Relaxed structures: SbPbAsO6

Films of SbPbAsO6 with (11-20) faces were cut to different thicknesses. Each has the bulk's composition, and bare surfaces. The in-plane lattice was held at the bulk's, and all atoms relaxed.

SbPbAsO6 (P312), relaxed in PBE (Quantum ESPRESSO):
{"group": "P312", "cell": {"a": 5.204, "c": 5.505}, "sites": [["As", "1b", 0, 0, 0.5], ["O", "6l", 0.3146, 0.0387, 0.3015], ["Pb", "1c", "1/3", "2/3", 0], ["Sb", "1f", "2/3", "1/3", 0.5]]}

The (11-20) surface of SbPbAsO6 (P312), 5.2 Å film, relaxed in r2SCAN (VASP):
18
Lattice="5.4562 0 0 0 8.8572 0 0 0 17.7238" pbc="T T F"
Pb 4.975 1.501 6.768
O 0.786 8.436 6.857
O 0.665 3.537 7.191
O 2.687 5.757 7.292
O 3.235 3.272 7.859
O 3.428 8.563 7.925
Sb 1.785 7.366 7.989
As 1.781 4.418 8.052
O 0.611 5.865 8.632
O 4.845 1.436 9.092
Sb 3.672 2.937 9.734
As 3.675 8.847 9.672
O 2.028 4.134 9.798
O 2.221 7.701 9.865
O 2.769 1.329 10.432
O 4.791 7.965 10.532
O 4.67 4.007 10.867
Pb 0.481 5.93 10.956

The (11-20) surface of SbPbAsO6 (P312), 7.8 Å film, relaxed in r2SCAN (VASP):
27
Lattice="5.4562 0 0 0 8.8572 0 0 0 20.317" pbc="T T F"
O 2.09 8.678 6.4
O 2.462 3.267 6.493
O 1.706 5.779 6.975
Pb 0.924 1.63 7.121
Sb 2.661 7.37 7.616
As 2.755 4.45 7.665
O 3.947 5.836 7.929
O 3.935 3.395 8.671
O 3.818 8.596 8.702
O 1.637 4.209 9.041
O 1.643 7.54 9.279
O 1.766 1.354 9.383
Sb 2.728 2.926 10.158
Pb 0 5.803 10.158
As 2.728 8.78 10.158
O 3.691 1.354 10.934
O 3.813 7.54 11.038
O 3.82 4.209 11.276
O 1.521 3.395 11.646
O 1.638 8.596 11.615
O 1.509 5.836 12.388
As 2.701 4.45 12.652
Sb 2.795 7.37 12.701
Pb 4.532 1.63 13.196
O 3.751 5.779 13.342
O 2.994 3.267 13.824
O 3.366 8.678 13.916

The (11-20) surface of SbPbAsO6 (P312), 7.8 Å film, relaxed in PBE (Quantum ESPRESSO):
27
Lattice="5.5047 0 0 0 9.0137 0 0 0 20.317" pbc="T T F"
O 2.134 8.814 6.328
O 2.475 3.338 6.414
O 1.711 5.891 6.908
Pb 0.994 1.639 7.07
As 2.768 4.531 7.623
Sb 2.683 7.495 7.577
O 3.992 5.94 7.902
O 3.969 3.446 8.641
O 3.863 8.742 8.675
O 1.626 4.289 9.029
O 1.634 7.676 9.254
O 1.769 1.389 9.37
Sb 2.752 2.985 10.158
Pb 0 5.916 10.158
As 2.752 8.936 10.158
O 3.736 1.389 10.947
O 3.87 7.676 11.063
O 3.879 4.289 11.288
O 1.642 8.742 11.642
O 1.536 3.446 11.676
O 1.513 5.94 12.415
As 2.737 4.531 12.694
Sb 2.822 7.495 12.74
Pb 4.511 1.639 13.247
O 3.794 5.891 13.409
O 3.03 3.338 13.903
O 3.37 8.814 13.989

The (11-20) surface of SbPbAsO6 (P312), 10.4 Å film, relaxed in r2SCAN (VASP):
36
Lattice="5.4562 0 0 0 8.8572 0 0 0 22.9102" pbc="T T F"
O 1.946 8.683 6.449
O 2.283 3.282 6.584
O 1.462 5.781 7.222
Pb 0.785 1.628 7.269
Sb 2.547 7.373 7.639
As 2.629 4.461 7.736
O 3.837 5.837 7.761
O 3.954 3.48 8.654
O 3.859 8.501 8.668
O 1.646 4.171 9.208
O 1.879 1.39 9.397
O 1.646 7.613 9.354
Pb 5.373 5.85 10
Sb 2.879 2.927 10.212
As 2.839 8.813 10.152
O 3.907 1.332 10.811
O 3.763 7.531 11.103
O 3.753 4.348 11.295
O 1.703 8.777 11.615
O 1.693 3.102 11.807
O 1.549 5.761 12.1
Sb 2.577 7.355 12.698
As 2.617 4.384 12.758
Pb 0.083 1.422 12.91
O 3.577 5.818 13.513
O 3.81 3.185 13.556
O 3.81 8.599 13.703
O 1.598 4.072 14.242
O 1.503 7.909 14.256
O 1.619 1.408 15.149
As 2.827 0.032 15.174
Sb 2.909 2.945 15.272
Pb 4.671 6.057 15.641
O 3.994 1.352 15.688
O 3.174 7.711 16.326
O 3.51 4.254 16.461

The (11-20) surface of SbPbAsO6 (P312), 10.4 Å film, relaxed in PBE (Quantum ESPRESSO):
36
Lattice="5.5047 0 0 0 9.0137 0 0 0 22.9102" pbc="T T F"
O 1.988 8.819 6.354
O 2.307 3.352 6.477
O 1.478 5.891 7.117
Pb 0.855 1.642 7.184
Sb 2.57 7.5 7.578
As 2.652 4.541 7.668
O 3.889 5.945 7.734
O 3.99 3.526 8.603
O 3.896 8.657 8.617
O 1.637 4.25 9.164
O 1.632 7.748 9.305
O 1.866 1.423 9.368
Pb 5.424 5.954 9.999
As 2.856 8.97 10.13
Sb 2.896 2.982 10.186
O 3.944 1.365 10.797
O 3.81 7.667 11.101
O 3.808 4.412 11.285
O 1.697 8.919 11.626
O 1.695 3.161 11.809
O 1.561 5.872 12.113
Sb 2.609 7.489 12.725
As 2.648 4.463 12.781
Pb 0.08 1.447 12.911
O 3.639 5.93 13.542
O 3.873 3.241 13.605
O 3.868 8.757 13.746
O 1.609 4.15 14.293
O 1.515 8.033 14.308
As 2.853 0.034 15.242
O 1.615 1.438 15.176
Sb 2.934 2.993 15.332
Pb 4.649 6.149 15.726
O 4.026 1.384 15.793
O 3.198 7.859 16.433
O 3.517 4.312 16.556
